Monoclinic InGaAl4Bi2Sb4 from first principles

This crystal was modelled from InGaAl4Sb6 (Cm; itself made from AlSb by substitution) by replacing 33.3% of the Sb by As in an ordered pattern, then replacing As by Bi.

How was it computed?
Structure relaxed by HSE06 in the program VASP. Relaxed separately: r2SCAN (VASP).

Computing times, on virtual CPUs of a shared AMD EPYC server
Method | k-points | One run
HSE06 (VASP) | 4×2×4 | 18 min on 16 CPUs
r2SCAN (VASP) | 6×4×6 | 3.5 min on 6 CPUs
mBJ (VASP) | 6×4×6 | 9.3 min on 2 CPUs
revM11 (VASP) | 3×2×3 | 12 min on 16 CPUs
One run is the wall time to compute the 12-atom cell from scratch, at fixed geometry with those k-points, plus any analysis of its bands, orbitals and charges, which differs between methods. Semilocal runs correct the energies, forces and stresses of HSE06 (VASP) for a coarse k-mesh, and a single run's time leaves them out.

Spin-orbit coupling is left out of the properties listed below, though the crystal holds Bi and Sb. The HSE06 k-mesh is coarse, which can put its gap about 0.05 eV off.

Where are the atoms?
{"space_group": "Cm (No. 8)", "abc_angstrom": [23.07, 4.446, 7.707], "angles": [90, 109.42, 90], "sites": [["Al", "2a", 0.0042, 0, 0.0015], ["Al", "2a", 0.6644, 0, 0.3388], ["Al", "2a", 0.5008, 0, 0.5046], ["Al", "2a", 0.165, 0, 0.8229], ["Ga", "2a", 0.332, 0, 0.6613], ["In", "2a", 0.8339, 0, 0.1711], ["Sb", "2a", 0.5407, 0, 0.2112], ["Sb", "2a", 0.2083, 0, 0.539], ["Bi", "2a", 0.8777, 0, 0.8654], ["Sb", "2a", 0.0424, 0, 0.7057], ["Bi", "2a", 0.7021, 0, 0.0368], ["Sb", "2a", 0.3786, 0, 0.3917]]}

What does the calculation predict?
Property | Method and value
Band gap (eV) | HSE06 gives 0.61, r2SCAN gives 0.34
Formation energy (eV/atom) | HSE06 gives −0.182, r2SCAN gives −0.162
Volume per atom (Å³) | HSE06 gives 31.07, r2SCAN gives 31.22

In HSE06 the gap is direct; the valence edge is mainly Sb p and Bi p. revM11 typically makes a semiconductor's gap 4.3 eV too wide. The hybrid revM11 in the program VASP disagrees on the band gap, giving 4.43 eV. Local-orbital vdW-DF2 in the program SIESTA disagrees on the band gap, giving 0.00 eV.

What is known of its stability?
At 0 K, the machine-learned potential PET-OMAD-S finds no imaginary vibration in a supercell of 24 atoms.